Relaxed structures: Mg2CoZn3

One point defect at a time was put into Mg2CoZn3: Zn-on-Mg antisite; Mg-on-Co antisite; Co-on-Zn antisite. The perfect cell has 24 atoms. Its lattice was held, and the atoms relaxed.

A neutral Zn-on-Mg antisite in Mg2CoZn3 (R-3m), 24-atom cell, relaxed in r2SCAN (VASP):
{"group": "R3m", "cell": {"a": 10.043, "c": 12.221}, "sites": [["Co", "3a", 0, 0, 0], ["Co", "9b", 0.0015, 0.5007, 0.0003], ["Mg", "3a", 0, 0, 0.6278], ["Mg", "9b", 0.1669, 0.3338, 0.7026], ["Mg", "9b", 0.17, 0.3401, 0.9655], ["Zn", "3a", 0, 0, 0.3646], ["Zn", "9b", 0.0832, 0.1664, 0.167], ["Zn", "9b", 0.1668, 0.0834, 0.8335], ["Zn", "18c", 0.0001, 0.2497, 0.5002]]}

A neutral Zn-on-Mg antisite in Mg2CoZn3 (R-3m), 24-atom cell, relaxed in PBEsol (VASP):
{"group": "R3m", "cell": {"a": 10.019, "c": 12.178}, "sites": [["Co", "3a", 0, 0, 0.9998], ["Co", "9b", 0.0022, 0.5011, 0.0004], ["Mg", "3a", 0, 0, 0.6271], ["Mg", "9b", 0.167, 0.334, 0.7029], ["Mg", "9b", 0.1701, 0.3401, 0.9653], ["Zn", "3a", 0, 0, 0.3641], ["Zn", "9b", 0.0832, 0.1663, 0.1669], ["Zn", "9b", 0.1668, 0.0834, 0.8332], ["Zn", "18c", 0, 0.2494, 0.5005]]}

A neutral Mg-on-Co antisite in Mg2CoZn3 (R-3m), 24-atom cell, spin-polarized, relaxed in r2SCAN (VASP):
{"group": "R-3m", "cell": {"a": 10.043, "c": 12.221}, "sites": [["Co", "9e", 0, 0.5, 0], ["Mg", "3a", 0, 0, 0], ["Mg", "6c", 0, 0, 0.375], ["Mg", "18h", 0.0111, 0.5056, 0.3709], ["Zn", "18g", 0, 0.2505, 0.5], ["Zn", "18h", 0.0841, 0.1683, 0.1759]]}

A neutral Mg-on-Co antisite in Mg2CoZn3 (R-3m), 24-atom cell, spin-polarized, relaxed in PBEsol (VASP):
{"group": "R-3m", "cell": {"a": 10.019, "c": 12.178}, "sites": [["Co", "9e", 0, 0.5, 0], ["Mg", "3a", 0, 0, 0], ["Mg", "6c", 0, 0, 0.3746], ["Mg", "18h", 0.0121, 0.506, 0.3707], ["Zn", "18g", 0, 0.251, 0.5], ["Zn", "18h", 0.084, 0.1681, 0.1763]]}

A neutral Co-on-Zn antisite in Mg2CoZn3 (R-3m), 24-atom cell, spin-polarized, relaxed in r2SCAN (VASP):
{"group": "C2/m", "cell": {"a": 10.0, "b": 10.043, "c": 7.086, "beta": 90.35}, "sites": [["Co", "2a", 0, 0, 0], ["Co", "4h", 0, 0.2516, 0.5], ["Co", "4i", 0.242, 0, 0.0046], ["Mg", "4i", 0.1185, 0, 0.3652], ["Mg", "4i", 0.1214, 0.5, 0.3686], ["Mg", "8j", 0.1265, 0.2462, 0.1287], ["Zn", "2b", 0, 0.5, 0], ["Zn", "4f", 0.25, 0.25, 0.5], ["Zn", "8j", 0.1199, 0.125, 0.7529], ["Zn", "8j", 0.1252, 0.3752, 0.7497]]}

A neutral Co-on-Zn antisite in Mg2CoZn3 (R-3m), 24-atom cell, spin-polarized, relaxed in PBEsol (VASP):
{"group": "C2/m", "cell": {"a": 9.969, "b": 10.019, "c": 7.067, "beta": 90.41}, "sites": [["Co", "2a", 0, 0, 0], ["Co", "4h", 0, 0.2518, 0.5], ["Co", "4i", 0.2439, 0, 0.0042], ["Mg", "4i", 0.1175, 0, 0.3643], ["Mg", "4i", 0.121, 0.5, 0.3675], ["Mg", "8j", 0.1274, 0.2456, 0.1288], ["Zn", "2b", 0, 0.5, 0], ["Zn", "4f", 0.25, 0.25, 0.5], ["Zn", "8j", 0.1201, 0.1248, 0.754], ["Zn", "8j", 0.1253, 0.3755, 0.7494]]}
